Relaxed structures: ScS

In ScS, one S atom in 16 was replaced by Se or Te. All runs used one cell of 32 atoms, in which the atoms and the lattice relaxed.

ScS (Fm-3m), relaxed in vdW-DF2 (VASP):
{"group": "Fm-3m", "cell": {"a": 5.339}, "sites": [["S", "4b", 0, 0, 0.5], ["Sc", "4a", 0, 0, 0]]}

ScS (Fm-3m), relaxed in r2SCAN+SOC (our DFT code):
{"group": "Fm-3m", "cell": {"a": 5.21}, "sites": [["S", "4b", 0, 0, 0.5], ["Sc", "4a", 0, 0, 0]]}

Se substituting for S in ScS (Fm-3m), 1 in 16, relaxed in r2SCAN (our DFT code):
{"group": "Im-3m", "cell": {"a": 10.454}, "sites": [["S", "6b", 0, 0, 0.5], ["S", "24h", 0, 0.2499, 0.2499], ["Sc", "8c", 0.25, 0.25, 0.25], ["Sc", "12d", 0, 0.25, 0.5], ["Sc", "12e", 0, 0, 0.2604], ["Se", "2a", 0, 0, 0]]}

Se substituting for S in ScS (Fm-3m), 1 in 16, relaxed in PBEsol (our DFT code):
{"group": "Im-3m", "cell": {"a": 10.329}, "sites": [["S", "6b", 0, 0, 0.5], ["S", "24h", 0, 0.2498, 0.2498], ["Sc", "8c", 0.25, 0.25, 0.25], ["Sc", "12d", 0, 0.25, 0.5], ["Sc", "12e", 0, 0, 0.2602], ["Se", "2a", 0, 0, 0]]}

Se substituting for S in ScS (Fm-3m), 1 in 16, relaxed in vdW-DF2 (VASP):
{"group": "Im-3m", "cell": {"a": 10.716}, "sites": [["S", "6b", 0, 0, 0.5], ["S", "24h", 0, 0.25, 0.25], ["Sc", "8c", 0.25, 0.25, 0.25], ["Sc", "12d", 0, 0.25, 0.5], ["Sc", "12e", 0, 0, 0.261], ["Se", "2a", 0, 0, 0]]}

Se substituting for S in ScS (Fm-3m), 1 in 16, relaxed in r2SCAN+SOC (our DFT code):
{"group": "Im-3m", "cell": {"a": 10.453}, "sites": [["S", "6b", 0, 0, 0.5], ["S", "24h", 0, 0.25, 0.25], ["Sc", "8c", 0.25, 0.25, 0.25], ["Sc", "12d", 0, 0.25, 0.5], ["Sc", "12e", 0, 0, 0.2601], ["Se", "2a", 0, 0, 0]]}

Se substituting for S in ScS (Fm-3m), 1 in 16, relaxed in HSE06 (our DFT code):
{"group": "Im-3m", "cell": {"a": 10.407}, "sites": [["S", "6b", 0, 0, 0.5], ["S", "24h", 0, 0.2498, 0.2498], ["Sc", "8c", 0.25, 0.25, 0.25], ["Sc", "12d", 0, 0.25, 0.5], ["Sc", "12e", 0, 0, 0.2617], ["Se", "2a", 0, 0, 0]]}

Te substituting for S in ScS (Fm-3m), 1 in 16, relaxed in r2SCAN (our DFT code):
{"group": "Im-3m", "cell": {"a": 10.517}, "sites": [["S", "6b", 0, 0, 0.5], ["S", "24h", 0, 0.2503, 0.2503], ["Sc", "8c", 0.25, 0.25, 0.25], ["Sc", "12d", 0, 0.25, 0.5], ["Sc", "12e", 0, 0, 0.2685], ["Te", "2a", 0, 0, 0]]}

Te substituting for S in ScS (Fm-3m), 1 in 16, relaxed in PBEsol (our DFT code):
{"group": "Im-3m", "cell": {"a": 10.39}, "sites": [["S", "6b", 0, 0, 0.5], ["S", "24h", 0, 0.2501, 0.2501], ["Sc", "8c", 0.25, 0.25, 0.25], ["Sc", "12d", 0, 0.25, 0.5], ["Sc", "12e", 0, 0, 0.2683], ["Te", "2a", 0, 0, 0]]}

Te substituting for S in ScS (Fm-3m), 1 in 16, relaxed in vdW-DF2 (VASP):
{"group": "Im-3m", "cell": {"a": 10.782}, "sites": [["S", "6b", 0, 0, 0.5], ["S", "24h", 0, 0.2505, 0.2505], ["Sc", "8c", 0.25, 0.25, 0.25], ["Sc", "12d", 0, 0.25, 0.5], ["Sc", "12e", 0, 0, 0.269], ["Te", "2a", 0, 0, 0]]}

Te substituting for S in ScS (Fm-3m), 1 in 16, relaxed in r2SCAN+SOC (our DFT code):
{"group": "Im-3m", "cell": {"a": 10.517}, "sites": [["S", "6b", 0, 0, 0.5], ["S", "24h", 0, 0.2503, 0.2503], ["Sc", "8c", 0.25, 0.25, 0.25], ["Sc", "12d", 0, 0.25, 0.5], ["Sc", "12e", 0, 0, 0.2685], ["Te", "2a", 0, 0, 0]]}

Te substituting for S in ScS (Fm-3m), 1 in 16, relaxed in HSE06 (our DFT code):
{"group": "Im-3m", "cell": {"a": 10.47}, "sites": [["S", "6b", 0, 0, 0.5], ["S", "24h", 0, 0.2502, 0.2502], ["Sc", "8c", 0.25, 0.25, 0.25], ["Sc", "12d", 0, 0.25, 0.5], ["Sc", "12e", 0, 0, 0.2695], ["Te", "2a", 0, 0, 0]]}
